Crystal record: Ti5NbTa2C6 (Amm2)

Ti5NbTa2C6 was built from Ti3VC3 (Cmcm) by replacing V by Ta, then replacing 16.7% of the Ti by Nb in an ordered pattern.

Method
Structure relaxed by r2SCAN in our DFT code. Relaxed separately: the hybrid HSE06 (our DFT code) and PBEsol (our DFT code).

Computing times, on virtual CPUs of a shared AMD EPYC server
Method | k-points | One run
r2SCAN (our DFT code) | 5×5×7 | 97 s on 1 CPU
PBEsol (our DFT code) | 5×5×7 | 44 s on 1 CPU
r2SCAN+SOC (our DFT code) | 5×5×7 | 2.2 min on 2 CPUs
MS0 (VASP) | 5×5×7 | not given
HSE06 (our DFT code) | 5×5×7 | 2.2 min on 4 CPUs
HSEsol (our DFT code) | 5×5×7 | 2.4 min on 4 CPUs
One run is the wall time to compute the 14-atom cell from scratch, at fixed geometry with those k-points, plus any analysis of its bands, orbitals and charges, which differs between methods.

The formation energy's elemental references include diamond-cubic C. HSE06 tends to make a metal's bands too wide and its moments too large, so a GGA is often nearer to measurement. The density of states is a broadened average over interpolated bands, and can be 20% or more from the value at the Fermi level itself.

Structure
The crystal is orthorhombic (Amm2). Its primitive cell in extended XYZ format, in Å:
14
Lattice="0 -4.3825 -4.3017 0 -4.3825 4.3017 -4.3663 0 0" pbc="T T T"
C -3.275 -4.383 3.191
C -1.092 -4.383 -3.206
C -3.275 -6.548 1.076
C -1.092 -2.192 -1.085
C -1.092 -6.573 -1.085
C -3.275 -2.217 1.076
Nb -3.275 -4.383 -3.268
Ti -1.092 -4.383 3.284
Ti -3.275 -6.671 -1.09
Ti -1.092 -2.1 1.089
Ti -1.092 -6.665 1.089
Ti -3.275 -2.094 -1.09
Ta -3.275 -4.383 1.031
Ta -1.092 -4.383 -1.013

Properties
Method | Formation energy (eV/atom) | Volume per atom (Å³) | Density of states within 0.4 eV of E_F (states/eV per atom)
r2SCAN | −0.878 | 11.76 | 0.31
HSE06 | −0.882 | 11.60 | 0.23
PBEsol | −0.795 | 11.52 | 0.34

It has no band gap in r2SCAN, and the states at the Fermi level are mainly Ti d and Ta d. It has none in HSE06 or HSEsol either.

Stability
At 0 K, the machine-learned potential PET-OMAD-S finds no imaginary vibration in a supercell of 28 atoms. Its r2SCAN energy of mixing from Ti3TaC3 and Nb3TaC3 in the Cmcm structure is −16 meV/atom.